Relaxed structures: Al2Cu

Films of Al2Cu with (100) faces were cut to different thicknesses. Each has the bulk's composition, and bare surfaces. The in-plane lattice was held at the bulk's, and all atoms relaxed.

Al2Cu (C2/m), relaxed in PBE (VASP):
{"group": "C2/m", "cell": {"a": 14.173, "b": 2.785, "c": 4.652, "beta": 106.75}, "sites": [["Al", "4i", 0.0728, 0.5, 0.7793], ["Al", "4i", 0.247, 0.5, 0.248], ["Cu", "4i", 0.0903, 0, 0.2913]]}

Al2Cu (C2/m), relaxed in LDA (CP2K):
{"group": "C2/m", "cell": {"a": 13.868, "b": 2.721, "c": 4.544, "beta": 105.58}, "sites": [["Al", "4i", 0.0707, 0.5, 0.7882], ["Al", "4i", 0.2468, 0.5, 0.2472], ["Cu", "4i", 0.0925, 0, 0.3062]]}

The (100) surface of Al2Cu (C2/m), 6.7 Å film, relaxed in PBE (VASP):
6
Lattice="2.7847 0 0 0 4.6508 0 0 0 17.7398" pbc="T T F"
Al 1.392 1.364 6.497
Cu 0 3.643 6.738
Al 1.392 4.494 8.803
Al 0 2.18 8.937
Cu 1.392 3.031 11.001
Al 0 0.659 11.242

The (100) surface of Al2Cu (C2/m), 6.7 Å film, relaxed in LDA (CP2K):
6
Lattice="2.7199 0 0 0 4.5417 0 0 0 17.7398" pbc="T T F"
Al 1.36 1.32 6.52
Cu 0 3.548 6.803
Al 1.36 4.39 8.802
Al 0 2.127 8.938
Cu 1.36 2.97 10.937
Al 0 0.656 11.22

The (100) surface of Al2Cu (C2/m), 13.4 Å film, relaxed in PBE (VASP):
12
Lattice="2.7847 0 0 0 4.6508 0 0 0 24.4552" pbc="T T F"
Al 1.392 1.399 6.515
Cu 0 3.655 6.747
Al 1.392 4.475 8.814
Al 0 2.167 8.945
Cu 1.392 2.952 11.068
Al 0 0.634 11.218
Al 0 3.412 13.237
Cu 1.392 1.094 13.387
Al 0 1.879 15.51
Al 1.392 4.222 15.641
Cu 0 0.391 17.708
Al 1.392 2.648 17.941

The (100) surface of Al2Cu (C2/m), 13.4 Å film, relaxed in LDA (CP2K):
12
Lattice="2.7199 0 0 0 4.5417 0 0 0 24.4552" pbc="T T F"
Al 1.36 1.37 6.615
Cu 0 3.581 6.882
Al 1.36 4.39 8.89
Al 0 2.134 9.01
Cu 1.36 2.912 11.08
Al 0 0.65 11.253
Al 0 3.301 13.203
Cu 1.36 1.04 13.375
Al 0 1.817 15.446
Al 1.36 4.103 15.565
Cu 0 0.37 17.573
Al 1.36 2.581 17.84

The (100) surface of Al2Cu (C2/m), 20.1 Å film, relaxed in PBE (VASP):
18
Lattice="2.7847 0 0 0 4.6508 0 0 0 31.1705" pbc="T T F"
Al 1.392 1.303 6.496
Cu 0 3.576 6.723
Al 1.392 4.406 8.8
Al 0 2.1 8.909
Cu 1.392 2.915 11.023
Al 0 0.608 11.21
Al 0 3.346 13.212
Cu 1.392 1.041 13.398
Al 0 1.865 15.545
Al 1.392 4.204 15.625
Cu 0 0.378 17.772
Al 1.392 2.723 17.959
Al 1.392 0.81 19.96
Cu 0 3.154 20.148
Al 1.392 3.969 22.261
Al 0 1.663 22.37
Cu 1.392 2.493 24.447
Al 0 0.116 24.675

The (100) surface of Al2Cu (C2/m), 20.1 Å film, relaxed in LDA (CP2K):
18
Lattice="2.7199 0 0 0 4.5417 0 0 0 31.1705" pbc="T T F"
Al 1.36 1.356 6.633
Cu 0 3.579 6.901
Al 1.36 4.399 8.916
Al 0 2.142 9.023
Cu 1.36 2.951 11.076
Al 0 0.69 11.305
Al 0 3.265 13.227
Cu 1.36 1.009 13.456
Al 0 1.824 15.542
Al 1.36 4.103 15.628
Cu 0 0.376 17.715
Al 1.36 2.662 17.943
Al 1.36 0.695 19.866
Cu 0 2.977 20.094
Al 1.36 3.785 22.148
Al 0 1.528 22.254
Cu 1.36 2.349 24.269
Al 0 0.029 24.537
